Relaxed structures: CsGeCl3

In CsGeCl3, every Cl atom was replaced by Br or I. Each began in the structure of CsGeCl3, and the atoms and the lattice relaxed within its symmetry.

CsGeI3 (R3m), relaxed in PBEsol (VASP):
{"group": "R3m", "cell": {"a": 8.248, "c": 10.182}, "sites": [["Cs", "3a", 0, 0, 0.9882], ["Ge", "3a", 0, 0, 0.5061], ["I", "9b", 0.0007, 0.5004, 0.9872]]}

CsGeBr3 (R3m), held on the lattice of CsGeCl3, relaxed in LDA (Quantum ESPRESSO):
{"group": "R3m", "cell": {"a": 7.244, "c": 8.876}, "sites": [["Br", "9b", 0.1667, 0.3334, 0.3245], ["Cs", "3a", 0, 0, 0.9912], ["Ge", "3a", 0, 0, 0.4914]]}
